Relaxed structures: InAl2N3

In InAl2N3, a fraction x of the In atoms was replaced by Sc. Every composition used one cell of 12 atoms with 2 of these sites, and the atoms and the lattice relaxed.

ScInAl4N6 (Cm), relaxed in LDA (VASP):
{"group": "Cm", "cell": {"a": 11.762, "b": 3.209, "c": 7.536, "beta": 103.35}, "sites": [["Al", "2a", 0.0527, 0, 0.6085], ["Al", "2a", 0.1037, 0, 0.228], ["Al", "2a", 0.3916, 0, 0.2752], ["Al", "2a", 0.4516, 0, 0.8939], ["In", "2a", 0.2212, 0.5, 0.9472], ["N", "2a", 0.0843, 0.5, 0.0894], ["N", "2a", 0.1396, 0.5, 0.6616], ["N", "2a", 0.2574, 0, 0.3767], ["N", "2a", 0.3351, 0, 0.024], ["N", "2a", 0.4404, 0.5, 0.7528], ["N", "2a", 0.4786, 0.5, 0.3562], ["Sc", "2a", 0.2837, 0.5, 0.5464]]}

ScAl2N3 (Cm), relaxed in LDA (VASP):
{"group": "Cm", "cell": {"a": 11.467, "b": 3.216, "c": 7.523, "beta": 101.54}, "sites": [["Al", "2a", 0.0533, 0, 0.6094], ["Al", "2a", 0.1052, 0, 0.2232], ["Al", "2a", 0.3925, 0, 0.2739], ["Al", "2a", 0.4526, 0, 0.8945], ["N", "2a", 0.0878, 0.5, 0.0843], ["N", "2a", 0.1396, 0.5, 0.6703], ["N", "2a", 0.2551, 0, 0.3779], ["N", "2a", 0.33, 0, 0.0262], ["N", "2a", 0.4348, 0.5, 0.7554], ["N", "2a", 0.4779, 0.5, 0.3587], ["Sc", "2a", 0.2273, 0.5, 0.9432], ["Sc", "2a", 0.2838, 0.5, 0.5428]]}
